Hg3Sb2BrCl (P1)

Hg3Sb2BrCl was built from Hg3Sb2Br2 (P-1) by replacing 50% of the Br by Cl in an ordered pattern.

How was it computed?
Structure relaxed by rVV10 in our DFT code. Relaxed separately: the hybrid HSE06+D3(BJ) (our DFT code).

Computing times, on virtual CPUs of a shared AMD EPYC server
Method | k-points | One run
rVV10 (our DFT code) | 6×4×3 | 74 s on 1 CPU
MS0 (VASP) | 6×4×3 | not given
r2SCAN0 (VASP) | 4×3×2 | not given
HSE06+D3(BJ) (our DFT code) | 4×3×2 | 1.9 min on 1 CPU
One run is the wall time to compute the 7-atom cell from scratch, at fixed geometry with those k-points, plus any analysis of its bands, orbitals and charges, which differs between methods. Semilocal runs correct the energies, forces and stresses of HSE06+D3(BJ) (our DFT code) for a coarse k-mesh, and a single run's time leaves them out.

An atom moved by 0.9 Å as the cell relaxed, so its bonds may not be those that it was built with. Spin-orbit coupling is left out of the properties listed below, though the crystal holds Hg and Sb. The formation energy's elemental references include the Br2 molecule. HSE06+D3(BJ) (our DFT code): In tests on layered crystals, this functional made a layer's own lattice about 1% too small, and put the layers about 3% too close. The HSE06+D3(BJ) k-mesh is coarse, which can put its gap about 0.1 eV off. The geometry comes from the rVV10 functional, which tends to make lattice constants too large, by up to about 3%.

Where are the atoms?
The crystal is triclinic (P1). Its primitive cell in JSON:
{"lattice_angstrom": [[4.6337, 0.0568, 0.6492], [2.0319, 6.2544, 0.1367], [1.7188, 1.1626, 8.494]], "species": ["Cl", "Br", "Sb", "Sb", "Hg", "Hg", "Hg"], "fractional": [[0.9366, 0.2312, 0.6295], [0.7798, 0.8254, 0.3851], [0.3714, 0.3121, 0.9962], [0.8063, 0.6679, 0.0055], [0.101, 0.9944, 0.9753], [0.1574, 0.2437, 0.3274], [0.8476, 0.7252, 0.6809]]}

What does the calculation predict?
Property | Method and value
Band gap (eV) | rVV10 gives 0.13, HSE06+D3(BJ) gives 0.31
Formation energy (eV/atom) | rVV10 gives −0.293, HSE06+D3(BJ) gives −0.308
Volume per atom (Å³) | rVV10 gives 34.15, HSE06+D3(BJ) gives 31.66
Bulk modulus (GPa) | rVV10 gives 20

r2SCAN0 typically makes a semiconductor's gap 0.7 eV too wide. The hybrid r2SCAN0 in the program VASP disagrees on the band gap, giving 1.27 eV. r2SCAN+D3(BJ) in the program VASP has no result, as it relaxes the crystal to another structure. The machine-learned potential MACE-MPA-0+D3(BJ) has no result, as it relaxes the crystal to another structure.

What is known of its stability?
At 0 K, rVV10 finds no imaginary vibration at the zone centre.